Relaxed structures: SnGeSSe

One point defect at a time was put into SnGeSSe: S vacancy (next to 3 Ge); S vacancy (next to 3 Sn); Se-on-S antisite (next to 3 Sn). The perfect cell has 32 atoms. Its lattice was held, and the atoms relaxed.

SnGeSSe (Pm), relaxed in rev-vdW-DF2 (VASP):
{"group": "Pm", "cell": {"a": 4.425, "b": 3.935, "c": 11.073, "beta": 90.09}, "sites": [["Ge", "1a", 0.8585, 0, 0.6332], ["Ge", "1b", 0.4023, 0.5, 0.8776], ["S", "1a", 0.2256, 0, 0.3511], ["S", "1a", 0.7509, 0, 0.848], ["Se", "1b", 0.2467, 0.5, 0.6492], ["Se", "1b", 0.7266, 0.5, 0.1388], ["Sn", "1a", 0.1649, 0, 0.1128], ["Sn", "1b", 0.6245, 0.5, 0.3895]]}

A neutral S vacancy (next to 3 Ge) in SnGeSSe (Pm), 32-atom cell, relaxed in rev-vdW-DF2 (VASP):
31
Lattice="8.8492 0 0.007 4.4246 -7.8702 0.0035 4.4161 0 -11.0697" pbc="T T T"
Sn 8.104 -3.956 -9.882
Sn 12.529 -3.914 -9.878
Sn 8.062 0 -9.821
Sn 12.52 0 -9.832
Se 5.632 -1.964 -9.552
Se 10.057 -5.906 -9.549
Se 14.439 -5.918 -9.545
Se 10.014 -1.953 -9.548
S 7.831 -3.933 -7.232
S 12.256 -3.937 -7.229
S 3.433 0 -7.201
S 7.815 0 -7.192
Sn 6.096 -5.9 -6.77
Sn 10.466 -5.91 -6.753
Sn 6.042 -1.96 -6.757
Sn 10.521 -1.97 -6.766
Ge 9.421 0 -4.082
Ge 9.487 -3.958 -4.041
Ge 5.063 -3.912 -4.044
Se 7.899 -5.985 -3.863
Se 3.475 -1.885 -3.867
Se 12.148 -5.884 -3.835
Se 7.724 -1.986 -3.838
Ge 5.361 0 -3.609
S 5.534 -3.952 -1.674
S 9.959 -3.918 -1.67
S 1.138 0 -1.729
Ge 11.273 -5.956 -1.367
Ge 7.122 -5.941 -1.395
Ge 2.697 -1.93 -1.398
Ge 6.848 -1.914 -1.37

A neutral S vacancy (next to 3 Sn) in SnGeSSe (Pm), 32-atom cell, relaxed in rev-vdW-DF2 (VASP):
31
Lattice="8.8492 0 0.007 4.4246 -7.8702 0.0035 4.4161 0 -11.0697" pbc="T T T"
Sn 12.488 -3.954 -9.802
Sn 8.063 -3.916 -9.805
Sn 12.499 0 -9.845
Se 10.027 -5.883 -9.54
Se 14.422 -5.931 -9.51
Se 5.602 -1.988 -9.543
Se 9.997 -1.939 -9.513
Sn 7.938 0 -9.415
S 12.281 -3.991 -7.165
S 7.856 -3.879 -7.168
S 3.456 0 -7.221
Sn 10.633 -6.101 -6.832
Sn 6.115 -5.87 -6.776
Sn 10.539 -2 -6.772
Sn 6.209 -1.77 -6.835
Ge 5.053 -3.929 -4.083
Ge 9.478 -3.941 -4.079
Ge 5.058 0 -4.048
Ge 9.503 0 -4.037
Se 7.754 -5.906 -3.909
Se 12.188 -5.919 -3.891
Se 3.33 -1.964 -3.913
Se 7.763 -1.951 -3.895
S 5.525 -3.944 -1.698
S 9.95 -3.926 -1.695
S 1.14 0 -1.674
S 5.47 0 -1.665
Ge 7.118 -5.921 -1.359
Ge 11.46 -5.901 -1.367
Ge 7.035 -1.969 -1.37
Ge 2.693 -1.95 -1.363

A neutral Se-on-S antisite (next to 3 Sn) in SnGeSSe (Pm), 32-atom cell, relaxed in rev-vdW-DF2 (VASP):
32
Lattice="8.8492 0 0.007 4.4246 -7.8702 0.0035 4.4161 0 -11.0697" pbc="T T T"
Sn 8.146 0 -9.89
Sn 8.117 -3.931 -9.832
Sn 12.541 -3.94 -9.829
Sn 12.536 0 -9.816
Se 10.047 -5.902 -9.526
Se 14.492 -5.898 -9.534
Se 5.623 -1.968 -9.53
Se 10.067 -1.972 -9.537
S 7.843 -3.932 -7.191
S 12.268 -3.938 -7.188
S 3.427 0 -7.179
Se 7.886 0 -7.126
Sn 6.091 -5.903 -6.753
Sn 6.015 -2.03 -6.752
Sn 10.44 -5.84 -6.749
Sn 10.515 -1.967 -6.749
Ge 5.046 -3.938 -4.051
Ge 5.053 0 -4.057
Ge 9.462 0 -4.051
Ge 9.47 -3.932 -4.048
Se 7.758 -5.904 -3.874
Se 12.172 -5.898 -3.869
Se 3.333 -1.966 -3.877
Se 7.748 -1.972 -3.873
S 5.527 -3.935 -1.673
S 9.952 -3.935 -1.67
S 1.096 0 -1.676
S 5.537 0 -1.678
Ge 2.639 -1.968 -1.353
Ge 7.063 -5.902 -1.35
Ge 11.501 -5.901 -1.342
Ge 7.077 -1.969 -1.345
